Relaxed structures: TiNbCl6

In TiNbCl6 at 1 GPa, every Cl atom was replaced by Br or I. Each began in the structure of TiNbCl6, and the atoms and the lattice relaxed at 1 GPa within its symmetry.

TiNbCl6 (Fm-3m), at 1 GPa, relaxed in LDA (SIESTA):
{"group": "Fm-3m", "cell": {"a": 9.386}, "sites": [["Cl", "24e", 0, 0, 0.2478], ["Nb", "4b", 0, 0, 0.5], ["Ti", "4a", 0, 0, 0]]}

TiNbBr6 (Fm-3m), at 1 GPa, spin-polarized, relaxed in PBEsol (GPAW):
{"group": "Fm-3m", "cell": {"a": 10.083}, "sites": [["Br", "24e", 0, 0, 0.2485], ["Nb", "4b", 0, 0, 0.5], ["Ti", "4a", 0, 0, 0]]}

TiNbBr6 (Fm-3m), at 1 GPa, spin-polarized, relaxed in LDA (SIESTA):
{"group": "Fm-3m", "cell": {"a": 9.981}, "sites": [["Br", "24e", 0, 0, 0.2482], ["Nb", "4b", 0, 0, 0.5], ["Ti", "4a", 0, 0, 0]]}

TiNbI6 (Fm-3m), at 1 GPa, spin-polarized, relaxed in PBEsol (GPAW):
{"group": "Fm-3m", "cell": {"a": 10.942}, "sites": [["I", "24e", 0, 0, 0.249], ["Nb", "4b", 0, 0, 0.5], ["Ti", "4a", 0, 0, 0]]}

TiNbI6 (Fm-3m), at 1 GPa, spin-polarized, relaxed in LDA (SIESTA):
{"group": "Fm-3m", "cell": {"a": 10.848}, "sites": [["I", "24e", 0, 0, 0.2487], ["Nb", "4b", 0, 0, 0.5], ["Ti", "4a", 0, 0, 0]]}
